Crystal record: InPd2SnBi (C2/m)

InPd2SnBi was built from InAu2SnBi (C2/m) by replacing Au by Pd.

How was it computed?
Our DFT code relaxed the cell in r2SCAN, with our DFT code's soft PAW datasets, plane waves to 500 eV, Gaussian smearing of 0.1 eV. A copy was also relaxed with the hybrid HSE06 (our DFT code), PBEsol (our DFT code) and the machine-learned potential MACE-MPA-0.

Computing times, on virtual CPUs of a shared AMD EPYC server
Method | k-points | One run
r2SCAN (our DFT code) | 7×7×7 | 1.8 min on 2 CPUs
r2SCAN (VASP) | 7×7×7 | not given
PBEsol (our DFT code) | 7×7×7 | 1.7 min on 1 CPU
r2SCAN+SOC (our DFT code) | 7×7×7 | 3 min on 6 CPUs
HSE06 (our DFT code) | 7×7×7 | 55 s on 16 CPUs
MACE-MPA-0 | n/a | under 1 s on 1 CPU
One run is the wall time to compute the 10-atom cell from scratch, at fixed geometry with those k-points, plus any analysis of its bands, orbitals and charges, which differs between methods.

HSE06 tends to make a metal's bands too wide and its moments too large, so a GGA is often nearer to measurement. The density of states is a broadened average over interpolated bands, and can be 20% or more from the value at the Fermi level itself.

Where are the atoms?
The crystal is monoclinic (C2/m). Its primitive cell in POSCAR format:
InPd2SnBi
1.0
0 -4.3939 0
-6.7935 2.197 -0.1448
-0.4436 2.197 -7.5799
In Sn Pd Bi
2 2 4 2
Direct
0.8661 0.7948 0.9374
0.1339 0.2052 0.0626
0.7295 0.105 0.3541
0.2705 0.895 0.6459
0.919 0.1295 0.7086
0.081 0.8705 0.2914
0.7884 0.4442 0.1326
0.2116 0.5558 0.8674
0.5427 0.3917 0.6936
0.4573 0.6083 0.3064

What does the calculation predict?
Property | r2SCAN | HSE06 | PBEsol | MACE-MPA-0
Formation energy (eV/atom) | −0.354 | −0.471 | −0.367 | −0.367
Volume per atom (Å³) | 22.60 | 22.49 | 22.09 | 23.20
Bulk modulus (GPa) | n/a | n/a | 90 | 64
Density of states at E_F (states/eV per atom) | 0.40 | 0.33 | 0.42 | n/a
Shear modulus (GPa) | n/a | n/a | 25 | 20
Debye temperature from elasticity (K) | n/a | n/a | 192 | 171
Highest phonon at Γ (cm⁻¹) | n/a | n/a | 189 | 164

It has no band gap in r2SCAN. It has none in HSE06 either.

What is known of its stability?
At 0 K, PBEsol finds no imaginary vibration at the zone centre.